Relaxed structures: Ga5P2Bi3

Biaxial strain was applied to Ga5P2Bi3 in the (100) plane. Positive strain is tensile. Indices refer to the conventional cell of the ordered crystal (Imm2). The atoms and the rest of the lattice relaxed, so that the only stress is the imposed one.

Ga5P2Bi3 (Imm2), -1.5% biaxial strain in the (100) plane, relaxed in PBE (VASP):
{"group": "Imm2", "cell": {"a": 4.306, "b": 21.315, "c": 5.936}, "sites": [["Bi", "2a", 0, 0, 0.0017], ["Bi", "4d", 0, 0.3892, 0], ["Ga", "2b", 0, 0.5, 0.2242], ["Ga", "4d", 0, 0.1142, 0.2217], ["Ga", "4d", 0, 0.2878, 0.288], ["P", "4d", 0, 0.2076, 0.0023]]}

Ga5P2Bi3 (Imm2), -3% biaxial strain in the (100) plane, relaxed in PBE (VASP):
{"group": "Imm2", "cell": {"a": 4.354, "b": 20.99, "c": 5.846}, "sites": [["Bi", "2b", 0, 0.5, 0.999], ["Bi", "4d", 0, 0.1113, 0.9982], ["Ga", "2a", 0, 0, 0.225], ["Ga", "4d", 0, 0.2126, 0.2918], ["Ga", "4d", 0, 0.3859, 0.2233], ["P", "4d", 0, 0.2923, 0.9998]]}

Ga5P2Bi3 (Imm2), -4.5% biaxial strain in the (100) plane, relaxed in PBE (VASP):
{"group": "Imm2", "cell": {"a": 4.41, "b": 20.666, "c": 5.755}, "sites": [["Bi", "2a", 0, 0, 0.9958], ["Bi", "4d", 0, 0.3879, 0.9961], ["Ga", "2b", 0, 0.5, 0.2254], ["Ga", "4d", 0, 0.1143, 0.225], ["Ga", "4d", 0, 0.2868, 0.2973], ["P", "4d", 0, 0.208, 0.9961]]}

Ga5P2Bi3 (Imm2), -4.5% biaxial strain in the (100) plane, other dimensions held, relaxed in PBE (VASP):
{"group": "Imm2", "cell": {"a": 4.262, "b": 20.666, "c": 5.755}, "sites": [["Bi", "2b", 0, 0.5, 0.9988], ["Bi", "4d", 0, 0.1124, 0], ["Ga", "2a", 0, 0, 0.2196], ["Ga", "4d", 0, 0.2136, 0.296], ["Ga", "4d", 0, 0.386, 0.2216], ["P", "4d", 0, 0.292, 0.9982]]}
